Relaxed structures: KTl2Br3

Films of KTl2Br3 with (010) faces were cut to different thicknesses. Each has the bulk's composition, and bare surfaces. The in-plane lattice was held at the bulk's, and all atoms relaxed.

KTl2Br3 (Immm), relaxed in PBEsol:
{"group": "Immm", "cell": {"a": 4.636, "b": 6.547, "c": 13.934}, "sites": [["Br", "2d", 0, 0.5, 0], ["Br", "4j", 0, 0.5, 0.3353], ["K", "2a", 0, 0, 0], ["Tl", "4i", 0, 0, 0.3333]]}

The (010) surface of KTl2Br3 (Immm), 6.5 Å film, relaxed in HSE06:
12
Lattice="14.298 0 0 0 4.7561 0 0 0 16.2732" pbc="T T F"
Br 0 0.002 6.435
Tl 2.354 2.38 6.466
Tl 11.944 2.38 6.466
K 7.149 2.38 6.631
Br 4.848 0.002 6.684
Br 9.45 0.002 6.684
K 0 0.002 9.642
Br 2.301 2.38 9.589
Br 11.997 2.38 9.589
Tl 4.795 0.002 9.808
Tl 9.503 0.002 9.808
Br 7.149 2.38 9.839

The (010) surface of KTl2Br3 (Immm), 6.5 Å film, relaxed in PBEsol:
12
Lattice="13.9329 0 0 0 4.6359 0 0 0 16.2732" pbc="T T F"
Br 0 0.002 6.498
Tl 2.288 2.32 6.504
Tl 11.645 2.32 6.504
K 6.966 2.32 6.623
Br 4.691 0.002 6.702
Br 9.241 0.002 6.702
K 0 0.002 9.65
Br 2.275 2.32 9.571
Br 11.658 2.32 9.571
Tl 4.679 0.002 9.769
Tl 9.254 0.002 9.769
Br 6.966 2.32 9.775

The (010) surface of KTl2Br3 (Immm), 6.5 Å film, relaxed in r2SCAN:
12
Lattice="14.1774 0 0 0 4.6991 0 0 0 16.2732" pbc="T T F"
Tl 2.337 2.352 6.446
Tl 11.84 2.352 6.446
Br 0 0.002 6.467
K 7.089 2.352 6.624
Br 4.799 0.002 6.728
Br 9.379 0.002 6.728
Br 2.29 2.352 9.545
Br 11.887 2.352 9.545
K 0 0.002 9.649
Tl 4.752 0.002 9.828
Tl 9.426 0.002 9.828
Br 7.089 2.352 9.806

The (010) surface of KTl2Br3 (Immm), 9.8 Å film, relaxed in HSE06:
18
Lattice="14.298 0 0 0 4.7561 0 0 0 19.5464" pbc="T T F"
Br 4.809 0.003 6.448
Br 9.489 0.003 6.448
Br 0 0.003 6.533
Tl 2.385 2.381 6.503
K 7.149 2.381 6.479
Tl 11.913 2.381 6.503
K 0 0.003 9.773
Tl 4.797 0.003 9.773
Tl 9.501 0.003 9.773
Br 2.33 2.381 9.773
Br 7.149 2.381 9.773
Br 11.968 2.381 9.773
Br 0 0.002 13.014
Tl 2.385 2.38 13.043
Tl 11.913 2.38 13.043
Br 4.809 0.002 13.099
Br 9.489 0.002 13.099
K 7.149 2.38 13.067

The (010) surface of KTl2Br3 (Immm), 9.8 Å film, relaxed in PBEsol:
18
Lattice="13.9329 0 0 0 4.6359 0 0 0 19.5464" pbc="T T F"
Br 4.661 0.003 6.526
Br 9.272 0.003 6.526
K 6.966 2.321 6.541
Br 0 0.003 6.594
Tl 2.318 2.321 6.593
Tl 11.615 2.321 6.593
K 0 0.003 9.773
Tl 4.68 0.003 9.773
Tl 9.253 0.003 9.773
Br 2.29 2.321 9.773
Br 6.966 2.321 9.773
Br 11.643 2.321 9.773
Br 0 0.002 12.952
Br 4.661 0.002 13.021
Br 9.272 0.002 13.021
Tl 2.318 2.32 12.953
K 6.966 2.32 13.005
Tl 11.615 2.32 12.953

The (010) surface of KTl2Br3 (Immm), 9.8 Å film, relaxed in r2SCAN:
18
Lattice="14.1774 0 0 0 4.6991 0 0 0 19.5464" pbc="T T F"
Br 4.768 0.003 6.478
Br 9.409 0.003 6.478
Tl 2.367 2.353 6.531
K 7.089 2.353 6.5
Tl 11.811 2.353 6.531
Br 0 0.003 6.567
K 0 0.003 9.773
Tl 4.751 0.003 9.773
Tl 9.426 0.003 9.773
Br 2.306 2.352 9.773
Br 7.089 2.352 9.773
Br 11.871 2.352 9.773
Br 0 0.002 12.98
Tl 2.367 2.352 13.016
K 7.089 2.352 13.046
Tl 11.811 2.352 13.016
Br 4.768 0.002 13.068
Br 9.409 0.002 13.068

The (010) surface of KTl2Br3 (Immm), 13.1 Å film, relaxed in HSE06:
24
Lattice="14.298 0 0 0 4.7561 0 0 0 22.8195" pbc="T T F"
Br 0 0.004 6.435
Tl 2.356 2.382 6.376
Tl 11.941 2.382 6.376
Br 4.838 0.004 6.506
Br 9.46 0.004 6.506
K 7.149 2.382 6.521
Br 2.333 2.382 9.543
Br 11.965 2.382 9.543
K 0 0.004 9.691
Tl 4.754 0.004 9.712
Tl 9.544 0.004 9.712
Br 7.149 2.382 9.798
Br 0 0.003 13.021
Tl 2.395 2.381 13.108
K 7.149 2.381 13.128
Tl 11.903 2.381 13.108
Br 4.816 0.003 13.276
Br 9.482 0.003 13.276
K 0 0.002 16.298
Br 2.311 2.381 16.314
Br 11.987 2.381 16.314
Tl 4.793 0.002 16.443
Tl 9.505 0.002 16.443
Br 7.149 2.381 16.385

The (010) surface of KTl2Br3 (Immm), 13.1 Å film, relaxed in PBEsol:
24
Lattice="13.9329 0 0 0 4.6359 0 0 0 22.8195" pbc="T T F"
Br 0 0.005 6.55
Tl 2.297 2.323 6.5
Tl 11.636 2.323 6.5
Br 4.683 0.005 6.635
Br 9.25 0.005 6.635
K 6.966 2.323 6.62
Br 2.294 2.322 9.604
Br 11.639 2.322 9.604
K 0 0.004 9.738
Tl 4.639 0.004 9.788
Tl 9.293 0.004 9.788
Br 6.966 2.322 9.827
Br 0 0.002 12.992
Tl 2.327 2.32 13.032
Tl 11.606 2.32 13.032
K 6.966 2.32 13.081
Br 4.673 0.002 13.215
Br 9.26 0.002 13.215
K 0 0.002 16.2
Br 2.284 2.32 16.185
Br 11.649 2.32 16.185
Tl 4.669 0.002 16.32
Tl 9.264 0.002 16.32
Br 6.966 2.32 16.27

The (010) surface of KTl2Br3 (Immm), 13.1 Å film, relaxed in r2SCAN:
24
Lattice="14.1774 0 0 0 4.6991 0 0 0 22.8195" pbc="T T F"
Tl 2.339 2.354 6.393
Tl 11.838 2.354 6.393
Br 0 0.005 6.491
Br 4.79 0.004 6.59
Br 9.387 0.004 6.59
K 7.089 2.354 6.574
Br 2.307 2.354 9.533
Br 11.87 2.354 9.533
K 0 0.004 9.709
Tl 4.703 0.004 9.773
Tl 9.475 0.004 9.773
Br 7.089 2.354 9.82
Br 0 0.002 12.999
Tl 2.386 2.352 13.046
Tl 11.792 2.352 13.046
K 7.089 2.352 13.11
Br 4.781 0.002 13.286
Br 9.396 0.002 13.286
K 0 0.002 16.245
Br 2.299 2.352 16.229
Br 11.879 2.352 16.229
Br 7.089 2.352 16.329
Tl 4.749 0.002 16.427
Tl 9.428 0.002 16.427

The (010) surface of KTl2Br3 (Immm), 16.4 Å film, relaxed in HSE06:
30
Lattice="14.298 0 0 0 4.7561 0 0 0 26.0927" pbc="T T F"
Br 4.822 0.004 6.383
Br 9.476 0.004 6.383
Tl 2.363 2.382 6.4
K 7.149 2.383 6.411
Tl 11.935 2.382 6.4
Br 0 0.004 6.463
Tl 4.781 0.004 9.644
Tl 9.517 0.004 9.644
Br 2.326 2.382 9.62
Br 11.972 2.382 9.62
K 0 0.004 9.716
Br 7.149 2.382 9.707
Br 0 0.004 13.046
Br 4.799 0.004 13.046
Br 9.499 0.004 13.046
Tl 2.418 2.382 13.046
K 7.149 2.382 13.046
Tl 11.88 2.382 13.046
K 0 0.004 16.377
Tl 4.781 0.004 16.449
Tl 9.517 0.004 16.449
Br 7.149 2.382 16.386
Br 2.326 2.382 16.473
Br 11.972 2.382 16.473
Br 0 0.004 19.63
Br 4.822 0.004 19.709
Br 9.476 0.004 19.709
Tl 2.363 2.382 19.693
K 7.149 2.382 19.682
Tl 11.935 2.382 19.693

The (010) surface of KTl2Br3 (Immm), 16.4 Å film, relaxed in PBEsol:
30
Lattice="13.9329 0 0 0 4.6359 0 0 0 26.0927" pbc="T T F"
Br 4.67 0.005 6.541
Br 9.263 0.005 6.541
Br 0 0.005 6.62
Tl 2.301 2.323 6.578
K 6.966 2.323 6.551
Tl 11.632 2.323 6.578
Tl 4.664 0.004 9.736
Tl 9.269 0.004 9.736
Br 2.29 2.322 9.725
Br 11.643 2.322 9.725
K 0 0.004 9.804
Br 6.966 2.322 9.78
Br 0 0.004 13.046
Br 4.656 0.004 13.046
Br 9.277 0.004 13.046
Tl 2.349 2.322 13.046
K 6.966 2.322 13.046
Tl 11.584 2.322 13.046
K 0 0.003 16.288
Br 6.966 2.321 16.313
Tl 4.664 0.003 16.357
Tl 9.269 0.003 16.357
Br 2.29 2.321 16.368
Br 11.643 2.321 16.368
Br 0 0.003 19.473
Tl 2.301 2.321 19.515
K 6.966 2.321 19.542
Tl 11.632 2.321 19.515
Br 4.67 0.003 19.552
Br 9.263 0.003 19.552

The (010) surface of KTl2Br3 (Immm), 16.4 Å film, relaxed in r2SCAN:
30
Lattice="14.1774 0 0 0 4.6991 0 0 0 26.0927" pbc="T T F"
Br 4.777 0.004 6.447
Br 9.4 0.004 6.447
Br 0 0.004 6.546
Tl 2.345 2.354 6.457
K 7.089 2.354 6.464
Tl 11.833 2.354 6.457
Tl 4.734 0.004 9.683
Tl 9.443 0.004 9.683
Br 2.304 2.354 9.655
Br 7.089 2.354 9.738
Br 11.874 2.354 9.655
K 0 0.004 9.762
Br 0 0.004 13.046
Br 4.765 0.004 13.046
Br 9.412 0.004 13.046
Tl 2.405 2.353 13.046
K 7.089 2.353 13.046
Tl 11.773 2.353 13.046
K 0 0.004 16.33
Tl 4.734 0.004 16.41
Tl 9.443 0.004 16.41
Br 2.304 2.353 16.438
Br 7.089 2.353 16.355
Br 11.874 2.353 16.438
Br 0 0.003 19.547
Br 4.777 0.003 19.646
Br 9.4 0.003 19.646
Tl 2.345 2.353 19.636
K 7.089 2.353 19.628
Tl 11.833 2.353 19.636
